Relaxed structures: TiIrZn2

Films of TiIrZn2 with (110) faces were cut to different thicknesses. Each has the bulk's composition, and bare surfaces. The in-plane lattice was held at the bulk's, and all atoms relaxed.

The (110) surface of TiIrZn2 (F-43m), 6.5 Å film, relaxed in r2SCAN:
12
Lattice="6.1112 0 0 0 4.3213 0 0 0 17.3002" pbc="T T F"
Zn 1.367 0 6.177
Zn 6.091 2.161 6.356
Ti 3.059 2.161 6.596
Ir 4.665 0 6.687
Ti 0.077 0 8.65
Zn 3.014 0 8.65
Ir 1.572 2.161 8.65
Zn 4.696 2.161 8.65
Ir 4.665 0 10.614
Ti 3.059 2.161 10.704
Zn 6.091 2.161 10.945
Zn 1.367 0 11.123

The (110) surface of TiIrZn2 (F-43m), 6.5 Å film, relaxed in PBEsol:
12
Lattice="6.0817 0 0 0 4.3004 0 0 0 17.3002" pbc="T T F"
Zn 1.38 0 6.226
Zn 6.064 2.15 6.37
Ti 3.052 2.15 6.611
Ir 4.631 0 6.693
Ti 0.069 0 8.65
Zn 2.985 0 8.65
Ir 1.546 2.15 8.65
Zn 4.677 2.15 8.65
Ir 4.631 0 10.608
Ti 3.052 2.15 10.689
Zn 6.064 2.15 10.93
Zn 1.38 0 11.074

The (110) surface of TiIrZn2 (F-43m), 6.5 Å film, relaxed in r2SCAN+SOC:
12
Lattice="6.1107 0 0 0 4.3209 0 0 0 17.3002" pbc="T T F"
Zn 1.366 0 6.181
Zn 6.09 2.16 6.368
Ti 3.062 2.16 6.588
Ir 4.66 0 6.685
Ti 0.081 0 8.65
Zn 3.014 0 8.65
Ir 1.577 2.16 8.65
Zn 4.69 2.16 8.65
Ir 4.66 0 10.615
Ti 3.062 2.16 10.712
Zn 6.09 2.16 10.932
Zn 1.366 0 11.119

The (110) surface of TiIrZn2 (F-43m), 8.6 Å film, relaxed in r2SCAN:
16
Lattice="6.1112 0 0 0 4.3213 0 0 0 19.4503" pbc="T T F"
Zn 6.037 2.161 6.095
Ti 3.16 2.161 6.51
Zn 1.338 0 6.563
Ir 4.717 0 6.798
Ir 1.409 2.161 8.435
Zn 4.816 2.161 8.422
Zn 2.99 0 8.671
Ti 6.09 0 8.977
Ti 3.034 2.161 10.473
Zn 6.045 2.161 10.78
Zn 1.761 0 11.028
Ir 4.465 0 11.015
Ir 1.662 2.161 12.652
Ti 0.104 0 12.94
Zn 4.393 2.161 12.887
Zn 2.981 0 13.356

The (110) surface of TiIrZn2 (F-43m), 8.6 Å film, relaxed in PBEsol:
16
Lattice="6.0817 0 0 0 4.3004 0 0 0 19.4503" pbc="T T F"
Zn 6.006 2.15 6.09
Ti 3.147 2.15 6.522
Zn 1.327 0 6.595
Ir 4.697 0 6.814
Ir 1.395 2.15 8.425
Zn 4.799 2.15 8.415
Zn 2.973 0 8.683
Ti 6.065 0 9.002
Ti 3.024 2.15 10.448
Zn 6.013 2.15 10.768
Zn 1.759 0 11.035
Ir 4.436 0 11.026
Ir 1.656 2.15 12.636
Ti 0.107 0 12.928
Zn 4.368 2.15 12.855
Zn 2.965 0 13.36

The (110) surface of TiIrZn2 (F-43m), 8.6 Å film, relaxed in r2SCAN+SOC:
16
Lattice="6.1107 0 0 0 4.3209 0 0 0 19.4503" pbc="T T F"
Zn 6.032 2.16 6.088
Ti 3.161 2.16 6.507
Zn 1.334 0 6.57
Ir 4.718 0 6.795
Ir 1.407 2.16 8.428
Zn 4.819 2.16 8.414
Zn 2.991 0 8.671
Ti 6.091 0 8.982
Ti 3.036 2.16 10.468
Zn 6.047 2.16 10.779
Zn 1.764 0 11.036
Ir 4.462 0 11.022
Ir 1.663 2.16 12.656
Ti 0.106 0 12.944
Zn 4.39 2.16 12.88
Zn 2.977 0 13.362

The (110) surface of TiIrZn2 (F-43m), 10.8 Å film, relaxed in r2SCAN:
20
Lattice="6.1112 0 0 0 4.3213 0 0 0 21.6004" pbc="T T F"
Zn 1.478 0 6.43
Zn 6.067 2.161 6.418
Ti 3.16 2.161 6.496
Ir 4.636 0 6.643
Zn 3.028 0 8.645
Ir 1.541 2.161 8.563
Ti 6.107 0 8.65
Zn 4.583 2.161 8.751
Zn 1.515 0 10.8
Ir 4.546 0 10.8
Zn 0.038 2.161 10.8
Ti 2.977 2.161 10.8
Zn 4.583 2.161 12.849
Zn 3.028 0 12.956
Ti 6.107 0 12.95
Ir 1.541 2.161 13.037
Ir 4.636 0 14.957
Ti 3.16 2.161 15.104
Zn 1.478 0 15.17
Zn 6.067 2.161 15.182

The (110) surface of TiIrZn2 (F-43m), 10.8 Å film, relaxed in PBEsol:
20
Lattice="6.0817 0 0 0 4.3004 0 0 0 21.6004" pbc="T T F"
Zn 6.04 2.15 6.435
Zn 1.472 0 6.457
Ti 3.145 2.15 6.523
Ir 4.611 0 6.663
Ir 1.531 2.15 8.576
Zn 3.011 0 8.659
Ti 6.079 0 8.66
Zn 4.563 2.15 8.757
Zn 1.507 0 10.8
Ir 4.527 0 10.8
Zn 0.038 2.15 10.8
Ti 2.964 2.15 10.8
Zn 4.563 2.15 12.843
Zn 3.011 0 12.941
Ti 6.079 0 12.94
Ir 1.531 2.15 13.024
Ir 4.611 0 14.938
Zn 1.472 0 15.144
Ti 3.145 2.15 15.078
Zn 6.04 2.15 15.165

The (110) surface of TiIrZn2 (F-43m), 10.8 Å film, relaxed in r2SCAN+SOC:
20
Lattice="6.1107 0 0 0 4.3209 0 0 0 21.6004" pbc="T T F"
Zn 1.474 0 6.427
Zn 6.064 2.16 6.419
Ti 3.158 2.16 6.497
Ir 4.634 0 6.641
Zn 3.029 0 8.643
Ir 1.54 2.16 8.564
Ti 6.108 0 8.651
Zn 4.585 2.16 8.746
Zn 1.518 0 10.8
Ir 4.55 0 10.8
Zn 0.039 2.16 10.8
Ti 2.983 2.16 10.8
Ti 6.108 0 12.95
Zn 4.585 2.16 12.854
Zn 3.029 0 12.957
Ir 1.54 2.16 13.036
Ir 4.634 0 14.959
Ti 3.158 2.16 15.103
Zn 1.474 0 15.173
Zn 6.064 2.16 15.182

The (110) surface of TiIrZn2 (F-43m), 12.9 Å film, relaxed in r2SCAN:
24
Lattice="6.1112 0 0 0 4.3213 0 0 0 23.7505" pbc="T T F"
Zn 6.076 2.161 6.155
Ti 3.256 2.161 6.415
Zn 1.463 0 6.473
Ir 4.754 0 6.725
Ir 1.477 2.161 8.339
Zn 3.012 0 8.648
Zn 4.682 2.161 8.59
Ti 0.09 0 8.823
Ti 2.844 2.161 10.552
Zn 0.029 2.161 10.66
Ir 4.485 0 10.822
Zn 1.444 0 11.213
Zn 4.5 2.161 12.537
Ir 1.429 2.161 12.929
Zn 3.084 0 13.091
Ti 5.899 0 13.198
Ti 3.146 2.161 14.927
Zn 6.067 2.161 15.102
Zn 1.626 0 15.16
Ir 4.533 0 15.412
Ir 1.699 2.161 17.026
Ti 0.201 0 17.335
Zn 4.519 2.161 17.277
Zn 3.021 0 17.595

The (110) surface of TiIrZn2 (F-43m), 12.9 Å film, relaxed in PBEsol:
24
Lattice="6.0817 0 0 0 4.3004 0 0 0 23.7505" pbc="T T F"
Zn 6.046 2.15 6.133
Ti 3.25 2.15 6.441
Zn 1.444 0 6.504
Ir 4.744 0 6.76
Ir 1.451 2.15 8.322
Zn 4.68 2.15 8.586
Zn 2.99 0 8.659
Ti 0.107 0 8.87
Ti 2.814 2.15 10.528
Zn 0.035 2.15 10.654
Ir 4.454 0 10.826
Zn 1.435 0 11.245
Zn 4.476 2.15 12.505
Ir 1.413 2.15 12.924
Zn 3.076 0 13.096
Ti 5.854 0 13.222
Ti 3.148 2.15 14.88
Zn 6.031 2.15 15.092
Zn 1.639 0 15.165
Ir 4.491 0 15.429
Ir 1.704 2.15 16.991
Zn 4.485 2.15 17.246
Ti 0.21 0 17.31
Zn 3.005 0 17.617

The (110) surface of TiIrZn2 (F-43m), 12.9 Å film, relaxed in r2SCAN+SOC:
24
Lattice="6.1107 0 0 0 4.3209 0 0 0 23.7505" pbc="T T F"
Zn 6.072 2.16 6.15
Ti 3.253 2.16 6.411
Zn 1.458 0 6.472
Ir 4.752 0 6.72
Ir 1.475 2.16 8.336
Zn 3.013 0 8.646
Zn 4.684 2.16 8.58
Ti 0.089 0 8.821
Ti 2.85 2.16 10.55
Zn 0.03 2.16 10.657
Ir 4.485 0 10.824
Zn 1.448 0 11.212
Zn 4.503 2.16 12.539
Ir 1.43 2.16 12.926
Zn 3.085 0 13.094
Ti 5.905 0 13.2
Ti 3.144 2.16 14.929
Zn 6.068 2.16 15.104
Zn 1.628 0 15.17
Ir 4.531 0 15.415
Ir 1.696 2.16 17.031
Ti 0.197 0 17.339
Zn 4.513 2.16 17.278
Zn 3.017 0 17.601
